Relaxed structures: Ru4CuAl5

Films of Ru4CuAl5 were cut with (110) or (101) faces. Each has the bulk's composition, and bare surfaces. Indices refer to the conventional cell of the ordered crystal (P4/m). On the cubic axes of the simpler crystal in which Cu and Ru aren't told apart, (110) is of the type {310} and (101) is of the type {521}. The in-plane lattice was held at the bulk's, and all atoms relaxed.

Ru4CuAl5 (P4/m), relaxed in PBEsol:
{"group": "P4/m", "cell": {"a": 6.576, "c": 3.04}, "sites": [["Al", "1a", 0, 0, 0], ["Al", "4j", 0.183, 0.6018, 0], ["Cu", "1d", 0.5, 0.5, 0.5], ["Ru", "4k", 0.1179, 0.302, 0.5]]}

The (110) surface of Ru4CuAl5 (P4/m), 9.3 Å film, relaxed in r2SCAN:
20
Lattice="3.047 0 0 0 9.3191 0 0 0 21.5554" pbc="T T F"
Ru 1.524 4.012 6.65
Al 0 8.254 6.724
Al 0 2.085 7.39
Ru 1.524 6.515 7.54
Cu 1.524 0.061 8.422
Al 0 4.629 8.558
Ru 1.524 2.687 9.318
Al 0 7.343 9.411
Al 0 0.996 10.392
Ru 1.524 5.539 10.437
Ru 1.524 8.44 11.119
Al 0 3.664 11.163
Al 0 6.636 12.145
Ru 1.524 1.973 12.237
Al 0 0.031 12.997
Cu 1.524 4.598 13.133
Ru 1.524 7.464 14.015
Al 0 2.574 14.166
Al 0 5.725 14.831
Ru 1.524 0.647 14.905

The (110) surface of Ru4CuAl5 (P4/m), 9.3 Å film, relaxed in PBEsol:
20
Lattice="3.0399 0 0 0 9.3005 0 0 0 21.5554" pbc="T T F"
Ru 1.52 4.006 6.681
Al 0 8.245 6.718
Al 0 2.056 7.386
Ru 1.52 6.498 7.533
Cu 1.52 0.057 8.438
Al 0 4.629 8.573
Ru 1.52 2.683 9.321
Al 0 7.333 9.406
Al 0 0.988 10.385
Ru 1.52 5.533 10.439
Ru 1.52 8.417 11.117
Al 0 3.662 11.17
Al 0 6.617 12.149
Ru 1.52 1.967 12.235
Al 0 0.021 12.983
Cu 1.52 4.593 13.118
Ru 1.52 7.453 14.022
Al 0 2.594 14.17
Al 0 5.706 14.837
Ru 1.52 0.644 14.874

The (101) surface of Ru4CuAl5 (P4/m), 11.0 Å film, relaxed in r2SCAN:
40
Lattice="6.5896 0 0 0 7.2599 0 0 0 23.4758" pbc="T T F"
Ru 4.711 0.148 6.706
Al 1.201 3.376 6.682
Ru 0.636 1.045 7.112
Al 4.046 4.968 7.107
Cu 3.344 2.334 7.488
Al 6.554 5.906 7.722
Ru 5.799 3.494 8.083
Al 2.628 7.146 8.067
Ru 2.018 4.673 8.579
Al 5.344 1.106 8.802
Al 1.23 2.298 9.236
Ru 4.572 6.02 9.336
Al 3.969 3.581 9.843
Ru 0.792 7.134 9.83
Al 6.577 4.686 10.322
Cu 3.282 1.059 10.407
Ru 5.836 2.275 10.92
Al 2.618 5.777 10.872
Ru 1.988 3.371 11.388
Al 5.394 7.082 11.449
Al 1.196 1.047 12.026
Ru 4.602 4.758 12.088
Al 3.971 2.352 12.603
Ru 0.754 5.855 12.556
Cu 3.307 7.07 13.068
Al 0.012 3.443 13.154
Ru 5.798 0.996 13.645
Al 2.621 4.548 13.632
Ru 2.018 2.11 14.14
Al 5.36 5.831 14.24
Al 1.246 7.023 14.674
Ru 4.571 3.456 14.897
Al 3.961 0.984 15.409
Ru 0.79 4.636 15.393
Al 0.036 2.223 15.754
Cu 3.245 5.795 15.988
Al 2.544 3.161 16.369
Ru 5.954 7.084 16.364
Ru 1.878 0.721 16.769
Al 5.389 4.754 16.794

The (101) surface of Ru4CuAl5 (P4/m), 11.0 Å film, relaxed in PBEsol:
40
Lattice="6.5765 0 0 0 7.2451 0 0 0 23.4758" pbc="T T F"
Ru 4.718 0.16 6.729
Al 1.21 3.37 6.682
Ru 0.605 1.055 7.137
Al 4.039 4.949 7.101
Cu 3.348 2.332 7.49
Al 6.55 5.887 7.712
Ru 5.791 3.482 8.092
Al 2.615 7.134 8.052
Ru 2.017 4.664 8.59
Al 5.314 1.11 8.833
Al 1.238 2.297 9.245
Ru 4.561 6.002 9.333
Al 3.958 3.566 9.844
Ru 0.789 7.12 9.83
Al 6.564 4.678 10.317
Cu 3.269 1.054 10.413
Ru 5.829 2.275 10.932
Al 2.617 5.772 10.873
Ru 1.981 3.369 11.394
Al 5.376 7.069 11.447
Al 1.201 1.043 12.028
Ru 4.595 4.744 12.081
Ru 0.747 5.838 12.544
Al 3.959 2.34 12.603
Cu 3.308 7.059 13.063
Al 0.012 3.435 13.159
Ru 5.788 0.993 13.645
Al 2.619 4.547 13.632
Ru 2.015 2.111 14.143
Al 5.338 5.816 14.23
Al 1.263 7.003 14.643
Ru 4.56 3.448 14.886
Al 3.961 0.979 15.424
Ru 0.785 4.631 15.384
Al 0.027 2.226 15.764
Cu 3.229 5.781 15.986
Ru 5.972 7.058 16.339
Al 2.537 3.163 16.375
Ru 1.858 0.708 16.747
Al 5.366 4.742 16.794
